Relaxed structures: RuSeTe

One point defect at a time was put into RuSeTe: Ru-on-Se antisite; Se-on-Ru antisite; Se interstitial. The perfect cell has 24 atoms. Its lattice was held, and the atoms relaxed.

A neutral Ru-on-Se antisite in RuSeTe (Pmn21), 24-atom cell, spin-polarized, relaxed in PBE (VASP):
24
Lattice="0 5.1282 6.2492 0 -5.1282 6.2492 7.8783 -5.1282 0" pbc="T T T"
Se 0 -0.184 2.308
Ru 5.89 -3.924 3.127
Ru 1.988 1.204 3.127
Te 0 -2.428 3.928
Te 3.937 -2.394 3.941
Te 0 2.815 3.852
Se 1.968 -4.94 5.443
Se 5.892 -4.934 5.422
Se 1.986 0.194 5.422
Se 5.91 0.189 5.443
Ru 3.92 -6.345 6.262
Ru 0 -1.178 6.309
Ru 3.958 -1.217 6.262
Ru 0 3.915 6.268
Te 5.932 -2.745 7.039
Te 1.947 2.384 7.039
Te 5.902 -7.828 7.081
Te 1.976 -2.7 7.081
Se 3.944 -5.324 8.557
Ru 0 -0.195 8.632
Se 3.934 -0.195 8.557
Ru 5.948 -3.966 9.346
Ru 1.93 1.162 9.346
Te 3.941 -2.394 10.19

A neutral Se-on-Ru antisite in RuSeTe (Pmn21), 24-atom cell, relaxed in PBE (VASP):
24
Lattice="0 5.1282 6.2492 0 -5.1282 6.2492 7.8783 -5.1282 0" pbc="T T T"
Se 0 -0.241 2.305
Ru 5.868 -3.933 3.089
Ru 2.01 1.195 3.089
Te 3.931 -2.413 3.899
Te 0 -2.447 4.005
Te 0 2.603 3.966
Se 5.591 -4.854 5.332
Se 2.288 0.274 5.332
Se 1.989 -5.018 5.451
Se 5.889 0.11 5.451
Ru 3.945 -6.397 6.235
Ru 3.934 -1.269 6.235
Ru 0 3.823 6.26
Se 0 -0.409 6.373
Te 5.972 -7.937 7.002
Te 1.907 -2.808 7.002
Te 5.882 -2.762 7.083
Te 1.997 2.366 7.083
Se 3.953 -5.351 8.523
Se 3.926 -0.223 8.523
Se 0 -0.16 8.812
Ru 5.901 -3.946 9.392
Ru 1.977 1.182 9.392
Te 3.948 -2.413 10.148

A neutral Se interstitial in RuSeTe (Pmn21), 24-atom cell, relaxed in PBE (VASP):
25
Lattice="0 5.1282 6.2492 0 -5.1282 6.2492 7.8783 -5.1282 0" pbc="T T T"
Se 0.088 -0.105 2.294
Ru 6.046 -3.752 3.077
Ru 1.81 -3.798 3.221
Ru 1.977 1.162 3.2
Te 7.766 -7.392 3.936
Te 3.94 -2.443 3.851
Te 0.068 2.804 3.971
Se 5.962 0.208 5.35
Se 5.925 -4.931 5.38
Se 1.922 -4.87 5.525
Se 2.001 0.165 5.453
Ru 4.037 -1.229 6.053
Ru 3.939 -6.33 6.308
Ru 0.014 -1.165 6.262
Ru 0.025 3.939 6.275
Te 5.95 -7.768 7.037
Te 5.944 -2.798 6.959
Te 2.006 -2.71 7.056
Te 1.961 2.427 7.11
Se 5.017 -0.412 8.236
Se 3.922 -5.306 8.574
Se 7.764 -5.236 8.56
Se 2.788 -0.637 8.849
Ru 5.846 -3.868 9.362
Te 3.881 -2.548 10.389
